Crystal record: CuSbSF2 (Cmcm)

CuSbSF2 was modelled from CuBiSF2 (Cmcm) by replacing Bi by Sb.

Method
Structure relaxed by HSE06 in the program VASP. Relaxed separately: r2SCAN (VASP) and the machine-learned potential PET-MAD-S 1.6.

Computing times, on virtual CPUs of a shared Intel Xeon server
Method | k-points | One run
HSE06 (VASP) | 4×4×2 | not given
r2SCAN (VASP) | 7×7×3 | not given
rSCAN (GPAW) | 7×7×3 | 4.9 min on 4 CPUs
mBEEF (VASP) | 7×7×3 | not given
N12-SX (VASP) | 4×4×2 | not given
PET-MAD-S 1.6 | n/a | under 1 s on 1 CPU
One run is the wall time to compute the 10-atom cell from scratch, at fixed geometry with those k-points, plus any analysis of its bands, orbitals and charges, which differs between methods. Semilocal runs correct the energies, forces and stresses of HSE06 (VASP) for a coarse k-mesh, and a single run's time leaves them out.

A machine-learned potential finds that this structure, once disturbed, distorts and gains at least 26 meV per atom. Spin-orbit coupling is left out of the properties listed below, though the crystal holds Sb. The formation energy's elemental references include the S8 molecule. The HSE06 k-mesh is coarse, which can put its gap about 0.05 eV off.

Structure
The crystal is orthorhombic (Cmcm). Its primitive cell in POSCAR format:
CuSbSF2
1.0
1.9519 -6.4008 0
1.9519 6.4008 0
0 0 7.1513
F S Cu Sb
4 2 2 2
Direct
0.679 0.321 0.5363
0.321 0.679 0.4637
0.321 0.679 0.0363
0.679 0.321 0.9637
0.0933 0.9067 0.25
0.9067 0.0933 0.75
0 0 0
0 0 0.5
0.7268 0.2732 0.25
0.2732 0.7268 0.75

Sb has 6 F at 2.14 to 2.76 and 2 S at 2.59 Å.

Properties
Property | HSE06 | r2SCAN | PET-MAD-S 1.6
Band gap (eV) | 3.09 | 2.10 | n/a
Formation energy (eV/atom) | −1.301 | −1.352 | −1.336
Volume per atom (Å³) | 17.87 | 17.11 | 17.30
Bulk modulus (GPa) | n/a | n/a | 41
Harmonic-mean electron mass (m_e) | n/a | 0.545 | n/a
Harmonic-mean hole mass (m_e) | n/a | 2.60 | n/a

In HSE06 the gap is indirect; the valence edge is mainly Cu d; the conduction edge is mainly Sb p.

Stability
At 0 K, PBEsol in the program VASP finds it unstable, with imaginary vibration at the zone centre (down to 71i cm⁻¹).